Relaxed structures: Sc6As2S

Films of Sc6As2S with (010) faces were cut to different thicknesses. Each has the bulk's composition, and bare surfaces. Indices refer to the conventional cell of the ordered crystal (C2/m). The in-plane lattice was held at the bulk's, and all atoms relaxed.

The (010) surface of Sc6As2S (C2/m), 3.7 Å film, relaxed in r2SCAN:
18
Lattice="8.6508 -0.0201 0 -0.0358 11.2995 0 0 0 14.8558" pbc="T T F"
Sc 4.321 1.702 6.188
Sc 4.294 9.577 6.188
S -0.018 5.65 6.278
Sc 8.641 1.508 6.558
Sc -0.026 9.771 6.558
Sc 2.504 5.646 6.799
Sc 6.111 5.633 6.799
As 2.206 2.821 7.421
As 6.427 2.809 7.435
As 2.188 8.471 7.435
As 6.409 8.458 7.421
Sc 2.522 -0.003 8.056
Sc 6.093 11.283 8.056
Sc -0.008 4.121 8.298
Sc 8.623 7.158 8.298
S 0 0 8.577
Sc 4.312 3.927 8.668
Sc 4.303 7.352 8.668

The (010) surface of Sc6As2S (C2/m), 3.7 Å film, relaxed in PBEsol:
18
Lattice="8.565 0.0026 0 -0.0062 11.1299 0 0 0 14.8558" pbc="T T F"
Sc 4.282 1.685 6.181
Sc 4.277 9.447 6.181
S -0.003 5.565 6.317
Sc -0.001 1.517 6.531
Sc -0.005 9.612 6.531
Sc 2.47 5.566 6.818
Sc 6.089 5.567 6.818
As 2.197 2.783 7.427
As 6.365 2.784 7.428
As 2.194 8.348 7.428
As 6.361 8.349 7.427
Sc 2.473 0.001 8.038
Sc 6.092 0.002 8.038
Sc -0.002 4.048 8.324
Sc -0.004 7.082 8.324
S 0 0 8.539
Sc 4.28 3.883 8.674
Sc 4.279 7.25 8.674

The (010) surface of Sc6As2S (C2/m), 5.6 Å film, relaxed in r2SCAN:
27
Lattice="8.6508 -0.0201 0 -0.0358 11.2995 0 0 0 16.7116" pbc="T T F"
As 2.215 2.859 6.42
S -0.018 5.65 6.356
As 6.4 8.42 6.42
Sc 4.776 1.734 6.599
Sc 8.331 1.685 6.578
Sc 3.839 9.546 6.599
Sc 0.284 9.595 6.578
Sc 6.223 5.225 6.673
Sc 2.392 6.054 6.673
S 0 0 8.356
Sc 2.423 0.881 8.356
As 6.589 3.024 8.356
Sc 3.802 3.964 8.356
Sc 0.581 4.077 8.356
Sc 8.034 7.203 8.356
Sc 4.813 7.315 8.356
As 2.026 8.256 8.356
Sc 6.192 10.398 8.356
Sc 6.223 5.225 10.039
Sc 2.392 6.054 10.039
Sc 4.776 1.734 10.113
Sc 8.331 1.685 10.134
Sc 3.839 9.546 10.113
Sc 0.284 9.595 10.134
As 2.215 2.859 10.292
As 6.4 8.42 10.292
S -0.018 5.65 10.356

The (010) surface of Sc6As2S (C2/m), 5.6 Å film, relaxed in PBEsol:
27
Lattice="8.565 0.0026 0 -0.0062 11.1299 0 0 0 16.7116" pbc="T T F"
As 2.21 2.831 6.443
S -0.003 5.565 6.351
As 6.349 8.301 6.443
Sc 4.738 1.701 6.601
Sc 8.256 1.703 6.589
Sc 0.303 9.43 6.589
Sc 3.821 9.431 6.601
Sc 6.183 5.144 6.683
Sc 2.376 5.989 6.683
S 0 0 8.356
Sc 2.397 0.852 8.356
As 6.514 2.978 8.356
Sc 3.803 3.92 8.356
Sc 0.565 4.029 8.356
Sc 7.994 7.104 8.356
Sc 4.756 7.212 8.356
As 2.045 8.155 8.356
Sc 6.162 10.281 8.356
Sc 6.183 5.144 10.029
Sc 2.376 5.989 10.029
Sc 4.738 1.701 10.111
Sc 8.256 1.703 10.122
Sc 0.303 9.43 10.122
Sc 3.821 9.431 10.111
As 2.21 2.831 10.269
As 6.349 8.301 10.269
S -0.003 5.565 10.361

The (010) surface of Sc6As2S (C2/m), 7.4 Å film, relaxed in r2SCAN:
36
Lattice="8.6508 -0.0201 0 -0.0358 11.2995 0 0 0 18.5674" pbc="T T F"
S -0.018 5.65 6.408
Sc 8.458 1.629 6.48
Sc 0.157 9.65 6.48
Sc 4.635 1.709 6.582
As 2.229 2.938 6.577
As 6.386 8.341 6.577
Sc 3.98 9.57 6.582
Sc 6.174 5.41 6.738
Sc 2.441 5.87 6.738
As 6.561 2.951 8.09
As 2.054 8.329 8.09
S 0 0 8.302
Sc 2.354 0.805 8.393
Sc 0.508 4.062 8.399
Sc 8.107 7.218 8.399
Sc 6.261 10.475 8.393
Sc 3.819 4.026 8.605
Sc 4.796 7.254 8.605
Sc 4.814 1.604 9.962
Sc 3.801 9.676 9.962
Sc 8.125 1.568 10.168
Sc 6.279 4.825 10.175
Sc 2.336 6.454 10.175
Sc 0.49 9.712 10.168
S -0.018 5.65 10.265
As 2.072 2.679 10.477
As 6.543 8.6 10.477
Sc 2.459 0.22 11.83
Sc 6.156 11.059 11.83
As 6.404 2.691 11.99
Sc 3.998 3.921 11.986
Sc 4.617 7.359 11.986
As 2.211 8.588 11.99
Sc 0.175 4.001 12.088
Sc 8.44 7.279 12.088
S 0 0 12.159

The (010) surface of Sc6As2S (C2/m), 7.4 Å film, relaxed in PBEsol:
36
Lattice="8.565 0.0026 0 -0.0062 11.1299 0 0 0 18.5674" pbc="T T F"
Sc 8.302 1.798 6.505
S -0.003 5.565 6.465
Sc 0.257 9.334 6.505
Sc 4.652 1.754 6.562
As 2.232 2.949 6.595
As 6.327 8.184 6.595
Sc 3.906 9.379 6.562
Sc 6.125 5.307 6.743
Sc 2.434 5.825 6.743
S 0 0 8.169
As 6.482 2.964 8.187
As 2.077 8.168 8.187
Sc 2.332 0.801 8.31
Sc 6.226 10.331 8.31
Sc 0.518 4.033 8.482
Sc 8.041 7.099 8.482
Sc 3.809 3.999 8.622
Sc 4.75 7.134 8.622
Sc 4.753 1.569 9.946
Sc 3.806 9.564 9.946
Sc 8.044 1.534 10.085
Sc 0.515 9.598 10.085
Sc 6.229 4.766 10.257
Sc 2.329 6.366 10.257
As 2.08 2.603 10.381
S -0.003 5.565 10.398
As 6.479 8.529 10.381
Sc 2.437 0.26 11.824
Sc 6.122 10.872 11.824
As 6.33 2.619 11.973
Sc 3.91 3.814 12.006
Sc 4.649 7.319 12.006
As 2.229 8.514 11.973
S 0 0 12.103
Sc 0.26 3.769 12.062
Sc 8.299 7.363 12.062
